Relaxed structures: Ti2VO6

One point defect at a time was put into Ti2VO6: O vacancy (site 1 of 2); O vacancy (site 2 of 2); Ti-on-V antisite. The perfect cell has 36 atoms. Its lattice was held, and the atoms relaxed.

A neutral O vacancy (site 1 of 2) in Ti2VO6 (P42/mnm), 36-atom cell, spin-polarized, relaxed in PBEsol:
{"group": "Imm2", "cell": {"a": 6.468, "b": 17.392, "c": 6.468}, "sites": [["O", "2a", 0, 0, 0.6701], ["O", "2b", 0, 0.5, 0.296], ["O", "2b", 0, 0.5, 0.7014], ["O", "4d", 0, 0.1705, 0.3069], ["O", "4d", 0, 0.1735, 0.7087], ["O", "4d", 0, 0.3354, 0.6988], ["O", "4d", 0, 0.3357, 0.2995], ["O", "8e", 0.191, 0.0774, 0.0051], ["O", "8e", 0.1993, 0.2493, 0.003], ["O", "8e", 0.2064, 0.4188, 0.9938], ["Ti", "4d", 0, 0.0996, 0.5213], ["Ti", "4d", 0, 0.1682, 0.0147], ["Ti", "4d", 0, 0.3364, 0.9983], ["Ti", "4d", 0, 0.4179, 0.4964], ["V", "2a", 0, 0, 0.9403], ["V", "2b", 0, 0.5, 0.9911], ["V", "4d", 0, 0.2566, 0.5015]]}

A neutral O vacancy (site 2 of 2) in Ti2VO6 (P42/mnm), 36-atom cell, spin-polarized, relaxed in PBEsol:
35
Lattice="4.5738 4.5738 0 4.5738 -4.5738 0 -4.5738 0 -8.6958" pbc="T T T"
V 0.062 -4.512 -8.689
O -1.374 -1.374 -8.659
V -0.014 -0.014 -8.683
O 1.364 1.364 -8.642
Ti 2.388 -2.186 -7.52
O 0.9 -0.961 -7.238
O -0.961 0.9 -7.238
O 3.729 0.913 -7.197
Ti 2.289 2.289 -7.178
O 0.913 3.729 -7.197
O 3.02 -1.554 -5.792
O -1.377 -1.377 -5.767
Ti 4.313 -0.261 -5.783
Ti -0.011 -0.011 -5.839
O 1.365 1.365 -5.776
O 0.938 -0.99 -4.357
O 5.487 -0.874 -4.406
O -0.99 0.938 -4.357
O 3.7 0.913 -4.406
V 2.288 2.288 -4.4
V 2.393 -2.181 -4.096
O 1.36 1.36 -3.003
O 3.195 3.195 -2.981
Ti -0.018 -0.018 -2.873
O 5.988 1.414 -2.882
O 3.235 -1.339 -2.827
Ti 4.656 0.082 -2.849
Ti 2.26 2.26 -1.636
O 3.696 -3.658 -1.422
O 0.916 -0.878 -1.422
O 5.49 -0.901 -1.438
O 3.672 0.916 -1.438
Ti 2.274 -2.3 -1.325
O 3.237 3.237 -0.108
O 1.402 1.402 -0.036

A neutral Ti-on-V antisite in Ti2VO6 (P42/mnm), 36-atom cell, spin-polarized, relaxed in PBEsol:
{"group": "Immm", "cell": {"a": 6.468, "b": 6.468, "c": 17.392}, "sites": [["O", "4e", 0.196, 0.5, 0.5], ["O", "4f", 0.1984, 0.5, 0], ["O", "8l", 0, 0.1952, 0.4189], ["O", "8l", 0, 0.1962, 0.0839], ["O", "8l", 0, 0.1999, 0.2506], ["O", "8m", 0.1946, 0.5, 0.3308], ["O", "8m", 0.1955, 0.5, 0.1689], ["Ti", "2a", 0, 0, 0], ["Ti", "4i", 0, 0, 0.1678], ["Ti", "4i", 0, 0, 0.3342], ["Ti", "4j", 0, 0.5, 0.0839], ["Ti", "4j", 0, 0.5, 0.4163], ["V", "2c", 0, 0, 0.5], ["V", "4j", 0, 0.5, 0.25]]}
